Crystal record: TiIrNi2Si8 (Cmmm)

This crystal was built from TiCoNi2Si8 (Cmmm; itself made from NiSi2 by substitution) by replacing Co by Ir.

How was it computed?
The geometry is from PBEsol (VASP, 450 eV cutoff) under symmetry constraints. Values from the machine-learned potential PET-OMat-S follow a separate relaxation.

Computing times, on virtual CPUs of a shared server
Method | k-points | One run
PBEsol (VASP) | 5×5×9 | 2.2 min on 2 CPUs
PET-OMat-S | n/a | under 1 s on 1 CPU
One run is the wall time to compute the 12-atom cell from scratch, at fixed geometry with those k-points, plus any analysis of its bands, orbitals and charges, which differs between methods.

A machine-learned potential finds that this structure, once disturbed, distorts and gains at least 35 meV per atom. The density of states is a broadened average over interpolated bands, and can be 20% or more from the value at the Fermi level itself. The properties listed below are for a state with no moment on Ni.

Where are the atoms?
The crystal is orthorhombic (Cmmm). Its primitive cell in extended XYZ format, in Å:
12
Lattice="3.5512 -6.4517 0 3.5512 6.4517 0 0 0 3.7206" pbc="T T T"
Si 3.551 -4.774 1.86
Si 3.551 -1.747 1.86
Si 5.328 -1.831 0
Si 5.328 1.831 0
Si 1.774 -1.831 0
Si 1.774 1.831 0
Si 3.551 1.747 1.86
Si 3.551 4.774 1.86
Ti 3.551 0 0
Ir 0 0 0
Ni 1.776 3.226 1.86
Ni 1.776 -3.226 1.86

What is known of its stability?
At 0 K, PET-OMat-S finds it unstable, with imaginary vibration at the zone centre (down to 93i cm⁻¹).

What does the calculation predict?
Formation energy (eV/atom): PBEsol gives −0.390, PET-OMat-S gives −0.302
Volume per atom (Å³): PBEsol gives 14.21, PET-OMat-S gives 14.59
Bulk modulus (GPa): PET-OMat-S gives 139
Density of states within 0.4 eV of E_F (states/eV per atom): PBEsol gives 0.33

It has no band gap in PBEsol.